Relaxed structures: HgZnF4

Films of HgZnF4 with (100) faces were cut to different thicknesses. Each has the bulk's composition, and bare surfaces. Indices refer to the conventional cell of the ordered crystal (Cmmm). On the tetragonal axes of the simpler crystal in which Zn and Hg aren't told apart, (100) is of the type {110}. The in-plane lattice was held at the bulk's, and all atoms relaxed.

HgZnF4 (Cmmm), relaxed in LDA (Quantum ESPRESSO):
{"group": "Cmmm", "cell": {"a": 6.975, "b": 7.067, "c": 3.267}, "sites": [["F", "4g", 0.1789, 0.5, 0], ["F", "4j", 0, 0.2251, 0.5], ["Hg", "2a", 0, 0, 0], ["Zn", "2c", 0, 0.5, 0.5]]}

The (100) surface of HgZnF4 (Cmmm), 3.5 Å film, relaxed in LDA (Quantum ESPRESSO):
6
Lattice="7.0669 0 0 0 3.2671 0 0 0 15.4951" pbc="T T F"
F 0 0 6.556
Hg 3.533 0 7.748
Zn 0 1.634 7.748
F 2.112 1.634 7.748
F 4.955 1.634 7.748
F 0 0 8.94

The (100) surface of HgZnF4 (Cmmm), 7.0 Å film, relaxed in LDA (Quantum ESPRESSO):
12
Lattice="7.0669 0 0 0 3.2671 0 0 0 18.9914" pbc="T T F"
F 0 0 6.349
Zn 0 1.634 7.382
F 2.047 1.634 7.602
F 5.02 1.634 7.602
Hg 3.533 0 7.989
F 0 0 8.785
F 3.533 0 10.206
Hg 0 0 11.002
F 1.487 1.634 11.389
F 5.58 1.634 11.389
Zn 3.533 1.634 11.609
F 3.533 0 12.642

The (100) surface of HgZnF4 (Cmmm), 10.5 Å film, relaxed in LDA (Quantum ESPRESSO):
18
Lattice="7.0669 0 0 0 3.2671 0 0 0 22.4876" pbc="T T F"
F 0 0 6.55
Zn 0 1.634 7.604
F 2.05 1.634 7.561
F 5.017 1.634 7.561
Hg 3.533 0 7.765
F 0 0 8.992
F 3.533 0 10.006
Hg 0 0 11.244
F 1.599 1.634 11.244
Zn 3.533 1.634 11.244
F 5.467 1.634 11.244
F 3.533 0 12.482
F 0 0 13.495
Hg 3.533 0 14.723
Zn 0 1.634 14.884
F 2.05 1.634 14.927
F 5.017 1.634 14.927
F 0 0 15.937

The (100) surface of HgZnF4 (Cmmm), 14.0 Å film, relaxed in LDA (Quantum ESPRESSO):
24
Lattice="7.0669 0 0 0 3.2671 0 0 0 25.9839" pbc="T T F"
F 0 0 6.419
Zn 0 1.634 7.456
F 2.049 1.634 7.594
F 5.018 1.634 7.594
Hg 3.533 0 7.932
F 0 0 8.857
F 3.533 0 10.157
Hg 0 0 11.065
F 1.593 1.634 11.289
F 5.474 1.634 11.289
Zn 3.533 1.634 11.448
F 3.533 0 12.655
F 0 0 13.329
Zn 0 1.634 14.536
F 1.94 1.634 14.695
F 5.127 1.634 14.695
Hg 3.533 0 14.919
F 0 0 15.827
F 3.533 0 17.126
Hg 0 0 18.052
F 1.484 1.634 18.39
F 5.583 1.634 18.39
Zn 3.533 1.634 18.528
F 3.533 0 19.565
